Relaxed structures: Al

Films of Al with (10-11) faces were cut to different thicknesses. Each has the bulk's composition, and bare surfaces. The in-plane lattice was held at the bulk's, and all atoms relaxed.

The (10-11) surface of Al (R-3m), 5.8 Å film, relaxed in r2SCAN (VASP):
12
Lattice="7.091 0 0 -3.5455 6.7488 0 0 0 17.4636" pbc="T T F"
Al 3.545 0.461 6.402
Al 3.545 3.04 6.949
Al 1.286 1.84 7.345
Al 5.805 1.84 7.345
Al -1.358 6.401 8.535
Al 1.358 6.401 8.535
Al 2.187 4.03 8.929
Al 4.904 4.03 8.929
Al 1.286 1.842 10.119
Al 5.805 1.842 10.119
Al 3.545 0.642 10.514
Al 3.545 3.221 11.062

The (10-11) surface of Al (R-3m), 5.8 Å film, relaxed in PBEsol (GPAW):
12
Lattice="7.0659 0 0 -3.533 6.7656 0 0 0 17.4636" pbc="T T F"
Al 3.533 0.521 6.537
Al 3.533 3.231 6.618
Al 1.308 1.868 7.341
Al 5.758 1.868 7.341
Al -1.353 6.452 8.681
Al 1.353 6.452 8.681
Al 2.18 4.005 8.782
Al 4.886 4.005 8.782
Al 1.308 1.823 10.123
Al 5.758 1.823 10.123
Al 3.533 0.461 10.845
Al 3.533 3.171 10.926

The (10-11) surface of Al (R-3m), 17.5 Å film, relaxed in r2SCAN (VASP):
36
Lattice="7.091 0 0 -3.5455 6.7488 0 0 0 29.1266" pbc="T T F"
Al 3.545 0.404 6.496
Al 3.546 2.967 6.794
Al 1.28 1.773 7.341
Al 5.811 1.773 7.341
Al -1.343 6.338 8.627
Al 1.343 6.338 8.627
Al 2.181 3.941 8.802
Al 4.91 3.941 8.802
Al 1.367 1.702 10.053
Al 5.724 1.702 10.053
Al 3.546 0.307 10.807
Al 3.545 3.018 10.924
Al 0 2.415 12.336
Al 0 5.121 12.46
Al 2.173 3.732 13.217
Al 4.918 3.732 13.217
Al 1.339 1.497 14.482
Al 5.752 1.497 14.482
Al -1.339 5.867 14.644
Al 1.339 5.867 14.644
Al 2.173 3.632 15.91
Al 4.918 3.632 15.91
Al 0 2.244 16.667
Al 0 4.949 16.79
Al 3.546 4.347 18.203
Al 0 0.309 18.32
Al -1.367 5.662 19.074
Al 1.367 5.662 19.074
Al 2.181 3.423 20.325
Al 4.91 3.423 20.325
Al 1.343 1.027 20.5
Al 5.748 1.027 20.5
Al -1.28 5.592 21.786
Al 1.28 5.592 21.786
Al 3.545 4.397 22.332
Al 0 0.211 22.631

The (10-11) surface of Al (R-3m), 17.5 Å film, relaxed in PBEsol (GPAW):
36
Lattice="7.0659 0 0 -3.533 6.7656 0 0 0 29.1266" pbc="T T F"
Al 3.533 0.395 6.539
Al 3.533 2.994 6.783
Al 1.279 1.767 7.356
Al 5.787 1.767 7.356
Al -1.347 6.356 8.683
Al 1.347 6.356 8.683
Al 2.154 3.943 8.811
Al 4.912 3.943 8.811
Al 1.357 1.713 10.077
Al 5.709 1.713 10.077
Al 3.533 0.344 10.87
Al 3.533 3.055 10.93
Al 0 2.386 12.356
Al 0 5.094 12.426
Al 2.172 3.727 13.214
Al 4.894 3.727 13.214
Al 1.348 1.507 14.51
Al 5.718 1.507 14.51
Al -1.348 5.876 14.616
Al 1.348 5.876 14.616
Al 2.172 3.656 15.913
Al 4.894 3.656 15.913
Al 0 2.289 16.7
Al 0 4.997 16.771
Al 3.533 4.327 18.196
Al 0 0.273 18.257
Al -1.357 5.67 19.049
Al 1.357 5.67 19.049
Al 2.154 3.439 20.315
Al 4.912 3.439 20.315
Al 1.347 1.027 20.444
Al 5.719 1.027 20.444
Al -1.279 5.616 21.77
Al 1.279 5.616 21.77
Al 3.533 4.389 22.343
Al 0 0.222 22.588
